Relaxed structures: CuHg3S4

Biaxial strain was applied to CuHg3S4 in the (010) plane. Positive strain is tensile. Indices refer to the conventional cell of the ordered crystal (Pmm2). The atoms and the rest of the lattice relaxed, so that the only stress is the imposed one.

CuHg3S4 (Pmm2), -2% biaxial strain in the (010) plane, relaxed in PBEsol (VASP):
{"group": "Pmm2", "cell": {"a": 3.898, "b": 8.242, "c": 5.579}, "sites": [["Cu", "1c", 0.5, 0, 0.493], ["Hg", "1d", 0.5, 0.5, 0.5254], ["Hg", "2g", 0, 0.2346, 0.0085], ["S", "1a", 0, 0, 0.2932], ["S", "1b", 0, 0.5, 0.2301], ["S", "2h", 0.5, 0.2256, 0.7206]]}

CuHg3S4 (Pmm2), -1% biaxial strain in the (010) plane, relaxed in PBEsol (VASP):
{"group": "Pmm2", "cell": {"a": 3.938, "b": 8.159, "c": 5.636}, "sites": [["Cu", "1c", 0.5, 0, 0.4915], ["Hg", "1d", 0.5, 0.5, 0.5218], ["Hg", "2g", 0, 0.2342, 0.0057], ["S", "1a", 0, 0, 0.2954], ["S", "1b", 0, 0.5, 0.233], ["S", "2h", 0.5, 0.2252, 0.7235]]}

CuHg3S4 (Pmm2), +1% biaxial strain in the (010) plane, relaxed in PBEsol (VASP):
{"group": "Pmm2", "cell": {"a": 4.017, "b": 7.993, "c": 5.75}, "sites": [["Cu", "1c", 0.5, 0, 0.4898], ["Hg", "1d", 0.5, 0.5, 0.5136], ["Hg", "2g", 0, 0.2327, 0.0005], ["S", "1a", 0, 0, 0.2998], ["S", "1b", 0, 0.5, 0.2378], ["S", "2h", 0.5, 0.2249, 0.729]]}

CuHg3S4 (Pmm2), +2% biaxial strain in the (010) plane, relaxed in PBEsol (VASP):
{"group": "Pmm2", "cell": {"a": 4.057, "b": 7.91, "c": 5.807}, "sites": [["Cu", "1c", 0.5, 0, 0.4892], ["Hg", "1d", 0.5, 0.5, 0.5098], ["Hg", "2g", 0, 0.232, 0.9982], ["S", "1a", 0, 0, 0.3017], ["S", "1b", 0, 0.5, 0.24], ["S", "2h", 0.5, 0.2248, 0.7314]]}

CuHg3S4 (Pmm2), +2% biaxial strain in the (010) plane, other dimensions held, relaxed in PBEsol (VASP):
{"group": "Pmm2", "cell": {"a": 4.057, "b": 8.076, "c": 5.807}, "sites": [["Cu", "1c", 0.5, 0, 0.4919], ["Hg", "1d", 0.5, 0.5, 0.5118], ["Hg", "2g", 0, 0.2328, 0.0006], ["S", "1a", 0, 0, 0.2991], ["S", "1b", 0, 0.5, 0.2378], ["S", "2h", 0.5, 0.2255, 0.7291]]}
